Computed properties of Sc6MnAs2 (P-62m)

The starting structure is a calculated one, made by putting other elements into a structure from the Materials Project or the Crystallography Open Database and relaxing it with the learned potential PET-OMat.

Our DFT code relaxed the cell in r2SCAN, with our DFT code's soft PAW datasets, plane waves to 500 eV, Gaussian smearing of 0.1 eV. That geometry also served for the hybrid HSE06 (our DFT code). A copy was also relaxed with PBEsol (our DFT code).

Computing times, on virtual CPUs of a shared AMD EPYC server
Method | k-points | One run
r2SCAN (our DFT code) | 5×5×9 | 59 s on 1 CPU
r2SCAN (VASP) | 5×5×9 | not given
PBEsol (our DFT code) | 5×5×9 | 35 s on 1 CPU
TASK (VASP) | 5×5×9 | not given
r2SCAN+rVV10 (our DFT code) | 5×5×9 | 40 s on 1 CPU
HISS (our DFT code) | 5×5×9 | 1.9 min on 6 CPUs
HSE06 (our DFT code) | 5×5×9 | 1.7 min on 6 CPUs
PBEsol+DMFT (w2dynamics) | 8×6×6 | not given
One run is the wall time to compute the 9-atom cell from scratch, at fixed geometry with those k-points, plus any analysis of its bands, orbitals and charges, which differs between methods. DMFT's k-points and times are for primitive cells, which can have fewer atoms, and one run covers its bands and all the iterations of its loop.

The properties listed below are for a state with no moment on Mn. The formation energy's elemental references include antiferromagnetic fcc Mn. HSE06 tends to make a metal's bands too wide and its moments too large, so a GGA is often nearer to measurement. The density of states is a broadened average over interpolated bands, and can be 20% or more from the value at the Fermi level itself.

The crystal is hexagonal (P-62m). Its primitive cell in JSON:
{"lattice_angstrom": [[7.2742, 0.0, 0.0], [-3.6371, 6.2997, 0.0], [0.0, 0.0, 3.8841]], "species": ["Sc", "Sc", "Sc", "Sc", "Sc", "Sc", "Mn", "As", "As"], "fractional": [[0.4037, 0.0, 0.0], [0.5963, 0.5963, 0.0], [0.0, 0.4037, 0.0], [0.7607, 0.0, 0.5], [0.2393, 0.2393, 0.5], [0.0, 0.7607, 0.5], [0.0, 0.0, 0.0], [0.3333, 0.6667, 0.5], [0.6667, 0.3333, 0.5]]}

At 0 K, PBEsol finds no imaginary vibration at the zone centre.

Property | r2SCAN | HSE06 | PBEsol
Formation energy (eV/atom) | −0.737 | n/a | −0.726
Volume per atom (Å³) | 19.78 | n/a | 19.14
Bulk modulus (GPa) | n/a | n/a | 89
Density of states at E_F (states/eV per atom) | 0.65 | 0.41 | 0.74

It has no band gap in r2SCAN, and the states at the Fermi level are mainly Sc d. It has none in HISS or HSE06 either. Dynamical mean-field theory (PBEsol+DMFT in w2dynamics; U = 6 eV and J = 0.76 eV on Mn d; a static U of 2 eV on As p) describes the paramagnet at 600 K. Such results depend on U and J, and some true Mott insulators stay metals. The paramagnet is a Fermi liquid. It has a mass enhancement of 1.0 and no large unscreened d moment.